Relaxed structures: Ti9O17

Biaxial strain was applied to Ti9O17 in the (010) plane. Positive strain is tensile. The atoms and the rest of the lattice relaxed, so that the only stress is the imposed one.

Ti9O17 (P-1), +2% biaxial strain in the (010) plane, other dimensions held, relaxed in r2SCAN+D3(BJ)-ATM:
{"group": "P-1", "cell": {"a": 5.612, "b": 7.129, "c": 15.003, "alpha": 96.93, "beta": 90.38, "gamma": 108.74}, "sites": [["O", "2i", 0.0392, 0.6125, 0.7278], ["O", "2i", 0.0424, 0.3177, 0.4577], ["O", "2i", 0.0611, 0.1345, 0.1263], ["O", "2i", 0.1039, 0.2611, 0.6403], ["O", "2i", 0.1284, 0.7884, 0.0375], ["O", "2i", 0.1387, 0.1128, 0.3079], ["O", "2i", 0.1939, 0.7635, 0.2245], ["O", "2i", 0.226, 0.5329, 0.8931], ["O", "2i", 0.2862, 0.1872, 0.8058], ["O", "2i", 0.2904, 0.5117, 0.0793], ["O", "2i", 0.2997, 0.0403, 0.4792], ["O", "2i", 0.3549, 0.685, 0.4048], ["O", "2i", 0.3577, 0.1682, 0.9904], ["O", "2i", 0.3885, 0.9462, 0.6578], ["O", "2i", 0.4538, 0.9113, 0.8454], ["O", "2i", 0.4585, 0.604, 0.5701], ["O", "2i", 0.4814, 0.441, 0.2449], ["Ti", "1a", 0, 0, 0], ["Ti", "1c", 0, 0.5, 0], ["Ti", "2i", 0.1633, 0.9033, 0.7749], ["Ti", "2i", 0.1716, 0.4051, 0.774], ["Ti", "2i", 0.2511, 0.9044, 0.3394], ["Ti", "2i", 0.2544, 0.4021, 0.34], ["Ti", "2i", 0.2991, 0.3114, 0.5424], ["Ti", "2i", 0.3035, 0.8105, 0.5414], ["Ti", "2i", 0.4123, 0.296, 0.1128], ["Ti", "2i", 0.4177, 0.7975, 0.1126]]}

Ti9O17 (P-1), +2% biaxial strain in the (010) plane, other dimensions held, relaxed in HSE06:
{"group": "P-1", "cell": {"a": 5.623, "b": 7.124, "c": 15.024, "alpha": 96.88, "beta": 90.97, "gamma": 109.1}, "sites": [["O", "2i", 0.0409, 0.3167, 0.4573], ["O", "2i", 0.0446, 0.6153, 0.7279], ["O", "2i", 0.0529, 0.132, 0.131], ["O", "2i", 0.1068, 0.2618, 0.6395], ["O", "2i", 0.1277, 0.785, 0.0374], ["O", "2i", 0.1303, 0.1102, 0.3083], ["O", "2i", 0.1814, 0.7606, 0.227], ["O", "2i", 0.2277, 0.5319, 0.8922], ["O", "2i", 0.2832, 0.5085, 0.0795], ["O", "2i", 0.2971, 0.1894, 0.8043], ["O", "2i", 0.298, 0.038, 0.4797], ["O", "2i", 0.3508, 0.6841, 0.406], ["O", "2i", 0.3674, 0.1712, 0.9874], ["O", "2i", 0.3982, 0.9469, 0.6561], ["O", "2i", 0.4615, 0.6055, 0.5688], ["O", "2i", 0.4616, 0.9164, 0.8454], ["O", "2i", 0.479, 0.4382, 0.2461], ["Ti", "1a", 0, 0, 0], ["Ti", "1c", 0, 0.5, 0], ["Ti", "2i", 0.1637, 0.9021, 0.7741], ["Ti", "2i", 0.1803, 0.4139, 0.7757], ["Ti", "2i", 0.2416, 0.9036, 0.3384], ["Ti", "2i", 0.2574, 0.4047, 0.3426], ["Ti", "2i", 0.3019, 0.3119, 0.5427], ["Ti", "2i", 0.3034, 0.8118, 0.541], ["Ti", "2i", 0.3936, 0.2834, 0.1111], ["Ti", "2i", 0.4253, 0.7967, 0.1107]]}
